Relaxed structures: Ta2Nb3VC3

In Ta2Nb3VC3, every Nb atom was replaced by Ti, Mo or Hf. Each began in the structure of Ta2Nb3VC3, and the atoms and the lattice relaxed within its symmetry.

Ta2Nb3VC3 (P3m1), relaxed in LDA (Quantum ESPRESSO):
{"group": "P3m1", "cell": {"a": 3.055, "c": 14.467}, "sites": [["C", "1a", 0, 0, 0.0094], ["C", "1a", 0, 0, 0.3253], ["C", "1a", 0, 0, 0.6688], ["Nb", "1b", "1/3", "2/3", 0.4123], ["Nb", "1b", "1/3", "2/3", 0.7551], ["Nb", "1c", "2/3", "1/3", 0.5827], ["Ta", "1c", "2/3", "1/3", 0.2403], ["Ta", "1c", "2/3", "1/3", 0.9238], ["V", "1b", "1/3", "2/3", 0.0822]]}

Ta2Nb3VC3 (P3m1), relaxed in BEEF-vdW (VASP):
{"group": "P3m1", "cell": {"a": 3.1, "c": 14.693}, "sites": [["C", "1a", 0, 0, 0.0091], ["C", "1a", 0, 0, 0.3263], ["C", "1a", 0, 0, 0.6685], ["Nb", "1b", "1/3", "2/3", 0.4127], ["Nb", "1b", "1/3", "2/3", 0.7544], ["Nb", "1c", "2/3", "1/3", 0.5828], ["Ta", "1c", "2/3", "1/3", 0.2409], ["Ta", "1c", "2/3", "1/3", 0.923], ["V", "1b", "1/3", "2/3", 0.0822]]}

Ta2Nb3VC3 (P3m1), relaxed in r2SCAN+D3(BJ) (our DFT code):
{"group": "P3m1", "cell": {"a": 3.081, "c": 14.595}, "sites": [["C", "1a", 0, 0, 0.0093], ["C", "1a", 0, 0, 0.3257], ["C", "1a", 0, 0, 0.6687], ["Nb", "1b", "1/3", "2/3", 0.4128], ["Nb", "1b", "1/3", "2/3", 0.755], ["Nb", "1c", "2/3", "1/3", 0.5825], ["Ta", "1c", "2/3", "1/3", 0.2405], ["Ta", "1c", "2/3", "1/3", 0.9231], ["V", "1b", "1/3", "2/3", 0.0825]]}

Ta2Ti3VC3 (P3m1), relaxed in PBEsol (our DFT code):
{"group": "P3m1", "cell": {"a": 3.025, "c": 14.454}, "sites": [["C", "1a", 0, 0, 0.0084], ["C", "1a", 0, 0, 0.3313], ["C", "1a", 0, 0, 0.6668], ["Ta", "1c", "2/3", "1/3", 0.2439], ["Ta", "1c", "2/3", "1/3", 0.9193], ["Ti", "1b", "1/3", "2/3", 0.4123], ["Ti", "1b", "1/3", "2/3", 0.7496], ["Ti", "1c", "2/3", "1/3", 0.5868], ["V", "1b", "1/3", "2/3", 0.0817]]}

Ta2Ti3VC3 (P3m1), relaxed in BEEF-vdW (VASP):
{"group": "P3m1", "cell": {"a": 3.054, "c": 14.57}, "sites": [["C", "1a", 0, 0, 0.0082], ["C", "1a", 0, 0, 0.3314], ["C", "1a", 0, 0, 0.6666], ["Ta", "1c", "2/3", "1/3", 0.244], ["Ta", "1c", "2/3", "1/3", 0.9189], ["Ti", "1b", "1/3", "2/3", 0.4127], ["Ti", "1b", "1/3", "2/3", 0.7497], ["Ti", "1c", "2/3", "1/3", 0.5864], ["V", "1b", "1/3", "2/3", 0.082]]}

Ta2Ti3VC3 (P3m1), relaxed in r2SCAN+D3(BJ) (our DFT code):
{"group": "P3m1", "cell": {"a": 3.032, "c": 14.461}, "sites": [["C", "1a", 0, 0, 0.0085], ["C", "1a", 0, 0, 0.3312], ["C", "1a", 0, 0, 0.6665], ["Ta", "1c", "2/3", "1/3", 0.2438], ["Ta", "1c", "2/3", "1/3", 0.9186], ["Ti", "1b", "1/3", "2/3", 0.4128], ["Ti", "1b", "1/3", "2/3", 0.75], ["Ti", "1c", "2/3", "1/3", 0.5863], ["V", "1b", "1/3", "2/3", 0.0824]]}

Ta2Ti3VC3 (P3m1), relaxed in HSE06 (our DFT code):
{"group": "P3m1", "cell": {"a": 3.033, "c": 14.5}, "sites": [["C", "1a", 0, 0, 0.0097], ["C", "1a", 0, 0, 0.331], ["C", "1a", 0, 0, 0.6665], ["Ta", "1c", "2/3", "1/3", 0.2439], ["Ta", "1c", "2/3", "1/3", 0.9193], ["Ti", "1b", "1/3", "2/3", 0.4111], ["Ti", "1b", "1/3", "2/3", 0.7492], ["Ti", "1c", "2/3", "1/3", 0.5871], ["V", "1b", "1/3", "2/3", 0.0822]]}

Ta2Mo3VC3 (P3m1), relaxed in PBEsol (our DFT code):
{"group": "P3m1", "cell": {"a": 3.037, "c": 14.033}, "sites": [["C", "1a", 0, 0, 0.0062], ["C", "1a", 0, 0, 0.335], ["C", "1a", 0, 0, 0.6658], ["Mo", "1b", "1/3", "2/3", 0.4186], ["Mo", "1b", "1/3", "2/3", 0.7475], ["Mo", "1c", "2/3", "1/3", 0.5824], ["Ta", "1c", "2/3", "1/3", 0.2471], ["Ta", "1c", "2/3", "1/3", 0.9161], ["V", "1b", "1/3", "2/3", 0.0812]]}

Ta2Mo3VC3 (P3m1), relaxed in LDA (Quantum ESPRESSO):
{"group": "P3m1", "cell": {"a": 3.018, "c": 13.94}, "sites": [["C", "1a", 0, 0, 0.0064], ["C", "1a", 0, 0, 0.3342], ["C", "1a", 0, 0, 0.666], ["Mo", "1b", "1/3", "2/3", 0.4185], ["Mo", "1b", "1/3", "2/3", 0.7483], ["Mo", "1c", "2/3", "1/3", 0.5821], ["Ta", "1c", "2/3", "1/3", 0.2466], ["Ta", "1c", "2/3", "1/3", 0.9165], ["V", "1b", "1/3", "2/3", 0.0814]]}

Ta2Mo3VC3 (P3m1), relaxed in BEEF-vdW (VASP):
{"group": "P3m1", "cell": {"a": 3.065, "c": 14.176}, "sites": [["C", "1a", 0, 0, 0.0061], ["C", "1a", 0, 0, 0.3347], ["C", "1a", 0, 0, 0.6659], ["Mo", "1b", "1/3", "2/3", 0.4184], ["Mo", "1b", "1/3", "2/3", 0.7479], ["Mo", "1c", "2/3", "1/3", 0.5826], ["Ta", "1c", "2/3", "1/3", 0.247], ["Ta", "1c", "2/3", "1/3", 0.916], ["V", "1b", "1/3", "2/3", 0.0815]]}

Ta2Mo3VC3 (P3m1), relaxed in r2SCAN+D3(BJ) (our DFT code):
{"group": "P3m1", "cell": {"a": 3.041, "c": 14.062}, "sites": [["C", "1a", 0, 0, 0.0062], ["C", "1a", 0, 0, 0.3346], ["C", "1a", 0, 0, 0.6659], ["Mo", "1b", "1/3", "2/3", 0.4188], ["Mo", "1b", "1/3", "2/3", 0.7483], ["Mo", "1c", "2/3", "1/3", 0.5821], ["Ta", "1c", "2/3", "1/3", 0.2468], ["Ta", "1c", "2/3", "1/3", 0.9156], ["V", "1b", "1/3", "2/3", 0.0817]]}

Ta2Mo3VC3 (P3m1), relaxed in HSE06 (our DFT code):
{"group": "P3m1", "cell": {"a": 3.038, "c": 14.041}, "sites": [["C", "1a", 0, 0, 0.0069], ["C", "1a", 0, 0, 0.3356], ["C", "1a", 0, 0, 0.6653], ["Mo", "1b", "1/3", "2/3", 0.4185], ["Mo", "1b", "1/3", "2/3", 0.7468], ["Mo", "1c", "2/3", "1/3", 0.5827], ["Ta", "1c", "2/3", "1/3", 0.2477], ["Ta", "1c", "2/3", "1/3", 0.9154], ["V", "1b", "1/3", "2/3", 0.0812]]}

Ta2Hf3VC3 (P3m1), relaxed in PBEsol (our DFT code):
{"group": "P3m1", "cell": {"a": 3.132, "c": 15.058}, "sites": [["C", "1a", 0, 0, 0.0123], ["C", "1a", 0, 0, 0.3156], ["C", "1a", 0, 0, 0.6728], ["Hf", "1b", "1/3", "2/3", 0.4051], ["Hf", "1b", "1/3", "2/3", 0.7603], ["Hf", "1c", "2/3", "1/3", 0.5864], ["Ta", "1c", "2/3", "1/3", 0.236], ["Ta", "1c", "2/3", "1/3", 0.9309], ["V", "1b", "1/3", "2/3", 0.0807]]}

Ta2Hf3VC3 (P3m1), relaxed in BEEF-vdW (VASP):
{"group": "P3m1", "cell": {"a": 3.163, "c": 15.187}, "sites": [["C", "1a", 0, 0, 0.0121], ["C", "1a", 0, 0, 0.3158], ["C", "1a", 0, 0, 0.6726], ["Hf", "1b", "1/3", "2/3", 0.4054], ["Hf", "1b", "1/3", "2/3", 0.7601], ["Hf", "1c", "2/3", "1/3", 0.5863], ["Ta", "1c", "2/3", "1/3", 0.2362], ["Ta", "1c", "2/3", "1/3", 0.9304], ["V", "1b", "1/3", "2/3", 0.0811]]}

Ta2Hf3VC3 (P3m1), relaxed in r2SCAN+D3(BJ) (our DFT code):
{"group": "P3m1", "cell": {"a": 3.142, "c": 15.079}, "sites": [["C", "1a", 0, 0, 0.0122], ["C", "1a", 0, 0, 0.3155], ["C", "1a", 0, 0, 0.6725], ["Hf", "1b", "1/3", "2/3", 0.4058], ["Hf", "1b", "1/3", "2/3", 0.7604], ["Hf", "1c", "2/3", "1/3", 0.586], ["Ta", "1c", "2/3", "1/3", 0.2362], ["Ta", "1c", "2/3", "1/3", 0.9299], ["V", "1b", "1/3", "2/3", 0.0815]]}

Ta2Hf3VC3 (P3m1), relaxed in HSE06 (our DFT code):
{"group": "P3m1", "cell": {"a": 3.151, "c": 15.148}, "sites": [["C", "1a", 0, 0, 0.0136], ["C", "1a", 0, 0, 0.3145], ["C", "1a", 0, 0, 0.6727], ["Hf", "1b", "1/3", "2/3", 0.404], ["Hf", "1b", "1/3", "2/3", 0.7598], ["Hf", "1c", "2/3", "1/3", 0.587], ["Ta", "1c", "2/3", "1/3", 0.2359], ["Ta", "1c", "2/3", "1/3", 0.931], ["V", "1b", "1/3", "2/3", 0.0815]]}

Ta2Mo3VC3 (P3m1), held on the lattice of Ta2Nb3VC3, relaxed in r2SCAN (our DFT code):
{"group": "P3m1", "cell": {"a": 3.093, "c": 14.656}, "sites": [["C", "1a", 0, 0, 0.0048], ["C", "1a", 0, 0, 0.3355], ["C", "1a", 0, 0, 0.6659], ["Mo", "1b", "1/3", "2/3", 0.4175], ["Mo", "1b", "1/3", "2/3", 0.7463], ["Mo", "1c", "2/3", "1/3", 0.5845], ["Ta", "1c", "2/3", "1/3", 0.25], ["Ta", "1c", "2/3", "1/3", 0.9162], ["V", "1b", "1/3", "2/3", 0.0792]]}

Ta2Mo3VC3 (P3m1), held on the lattice of Ta2Nb3VC3, relaxed in PBEsol (our DFT code):
{"group": "P3m1", "cell": {"a": 3.074, "c": 14.57}, "sites": [["C", "1a", 0, 0, 0.005], ["C", "1a", 0, 0, 0.3361], ["C", "1a", 0, 0, 0.6657], ["Mo", "1b", "1/3", "2/3", 0.4176], ["Mo", "1b", "1/3", "2/3", 0.7456], ["Mo", "1c", "2/3", "1/3", 0.5843], ["Ta", "1c", "2/3", "1/3", 0.2501], ["Ta", "1c", "2/3", "1/3", 0.9165], ["V", "1b", "1/3", "2/3", 0.079]]}

Ta2Mo3VC3 (P3m1), held on the lattice of Ta2Nb3VC3, relaxed in BEEF-vdW (VASP):
{"group": "P3m1", "cell": {"a": 3.1, "c": 14.693}, "sites": [["C", "1a", 0, 0, 0.005], ["C", "1a", 0, 0, 0.3354], ["C", "1a", 0, 0, 0.666], ["Mo", "1b", "1/3", "2/3", 0.4172], ["Mo", "1b", "1/3", "2/3", 0.7464], ["Mo", "1c", "2/3", "1/3", 0.5845], ["Ta", "1c", "2/3", "1/3", 0.2495], ["Ta", "1c", "2/3", "1/3", 0.9165], ["V", "1b", "1/3", "2/3", 0.0795]]}

Ta2Mo3VC3 (P3m1), held on the lattice of Ta2Nb3VC3, relaxed in r2SCAN+D3(BJ) (our DFT code):
{"group": "P3m1", "cell": {"a": 3.081, "c": 14.594}, "sites": [["C", "1a", 0, 0, 0.0051], ["C", "1a", 0, 0, 0.3354], ["C", "1a", 0, 0, 0.6659], ["Mo", "1b", "1/3", "2/3", 0.4177], ["Mo", "1b", "1/3", "2/3", 0.7467], ["Mo", "1c", "2/3", "1/3", 0.584], ["Ta", "1c", "2/3", "1/3", 0.2494], ["Ta", "1c", "2/3", "1/3", 0.9161], ["V", "1b", "1/3", "2/3", 0.0797]]}

Ta2Mo3VC3 (P3m1), held on the lattice of Ta2Nb3VC3, relaxed in HSE06 (our DFT code):
{"group": "P3m1", "cell": {"a": 3.079, "c": 14.593}, "sites": [["C", "1a", 0, 0, 0.0059], ["C", "1a", 0, 0, 0.3366], ["C", "1a", 0, 0, 0.6651], ["Mo", "1b", "1/3", "2/3", 0.4175], ["Mo", "1b", "1/3", "2/3", 0.7448], ["Mo", "1c", "2/3", "1/3", 0.5846], ["Ta", "1c", "2/3", "1/3", 0.2507], ["Ta", "1c", "2/3", "1/3", 0.9159], ["V", "1b", "1/3", "2/3", 0.0789]]}
